Relaxed structures: Fe3Ga

The amount of Si in Fe3Ga was varied, by putting it in place of one Fe atom (next to 8 Fe) in cells of 32, 16 and 8 atoms. In each cell the atoms and the lattice relaxed.

Si substituting for Fe (next to 8 Fe) in Fe3Ga (Fm-3m), 4.17% Si, spin-polarized, relaxed in PBEsol (our DFT code):
{"group": "Fm-3m", "cell": {"a": 11.316}, "sites": [["Fe", "4b", 0, 0, 0.5], ["Fe", "24d", 0, 0.25, 0.25], ["Fe", "32f", 0.1219, 0.1219, 0.1219], ["Fe", "32f", 0.1255, 0.1255, 0.3745], ["Ga", "8c", 0.25, 0.25, 0.25], ["Ga", "24e", 0, 0, 0.2547], ["Si", "4a", 0, 0, 0]]}

Si substituting for Fe (next to 8 Fe) in Fe3Ga (Fm-3m), 8.33% Si, spin-polarized, relaxed in PBEsol (our DFT code):
{"group": "Pm-3m", "cell": {"a": 5.646}, "sites": [["Fe", "3c", 0, 0.5, 0.5], ["Fe", "8g", 0.2452, 0.2452, 0.2452], ["Ga", "1b", 0.5, 0.5, 0.5], ["Ga", "3d", 0, 0, 0.5], ["Si", "1a", 0, 0, 0]]}

Si substituting for Fe (next to 8 Fe) in Fe3Ga (Fm-3m), 16.7% Si, spin-polarized, relaxed in PBEsol (our DFT code):
8
Lattice="0 -2.7949 -2.7949 0 -2.7949 2.7949 -5.5843 0 0" pbc="T T T"
Fe -4.212 -1.397 -1.397
Fe -1.373 -1.397 -1.397
Fe -2.792 -2.795 0
Ga 0 -2.795 0
Ga -2.792 0 0
Si 0 0 0
Fe -4.212 -1.397 1.397
Fe -1.373 -1.397 1.397

Si substituting for Fe (next to 8 Fe) in Fe3Ga (Fm-3m), 16.7% Si, spin-polarized, relaxed in LDA (SIESTA):
8
Lattice="0 -2.7746 -2.7746 0 -2.7746 2.7746 -5.543 0 0" pbc="T T T"
Fe -4.179 -1.387 -1.387
Fe -1.364 -1.387 -1.387
Fe -2.771 -2.775 0
Ga 0 -2.775 0
Ga -2.771 0 0
Si 0 0 0
Fe -4.179 -1.387 1.387
Fe -1.364 -1.387 1.387
